Relaxed structures: Hf2Zr3N5

Shear strain was applied to Hf2Zr3N5 between [001] and [010]. The strain is the decrease of the right angle between them, in hundredths of a radian. Indices refer to the conventional cell of the ordered crystal (C2/m). On the cubic axes of the simpler crystal in which Zr and Hf aren't told apart, [001] is of the type <111> and [010] is of the type <110>. Only the atoms relaxed in the strained cells.

Hf2Zr3N5 (C2/m), +1.5% shear strain between [001] and [010], relaxed in PBEsol (VASP):
{"group": "P-1", "cell": {"a": 3.199, "b": 5.547, "c": 7.139, "alpha": 97.76, "beta": 102.3, "gamma": 106.34}, "sites": [["Hf", "2i", 0.4006, 0.5998, 0.2016], ["N", "1h", 0.5, 0.5, 0.5], ["N", "2i", 0.0931, 0.8899, 0.297], ["N", "2i", 0.2956, 0.6897, 0.9018], ["Zr", "1a", 0, 0, 0], ["Zr", "2i", 0.2022, 0.8034, 0.6011]]}

Hf2Zr3N5 (C2/m), +3% shear strain between [001] and [010], relaxed in PBEsol (VASP):
{"group": "P-1", "cell": {"a": 3.199, "b": 5.536, "c": 7.122, "alpha": 98.07, "beta": 101.69, "gamma": 105.95}, "sites": [["Hf", "2i", 0.4004, 0.5998, 0.2016], ["N", "1h", 0.5, 0.5, 0.5], ["N", "2i", 0.0927, 0.8899, 0.297], ["N", "2i", 0.2955, 0.6898, 0.9018], ["Zr", "1a", 0, 0, 0], ["Zr", "2i", 0.2021, 0.8034, 0.6011]]}

Hf2Zr3N5 (C2/m), +4.5% shear strain between [001] and [010], relaxed in PBEsol (VASP):
{"group": "P-1", "cell": {"a": 3.2, "b": 5.525, "c": 7.105, "alpha": 98.38, "beta": 101.08, "gamma": 105.56}, "sites": [["Hf", "2i", 0.4003, 0.5997, 0.2016], ["N", "1h", 0.5, 0.5, 0.5], ["N", "2i", 0.0924, 0.89, 0.297], ["N", "2i", 0.2954, 0.6898, 0.9019], ["Zr", "1a", 0, 0, 0], ["Zr", "2i", 0.202, 0.8033, 0.6012]]}
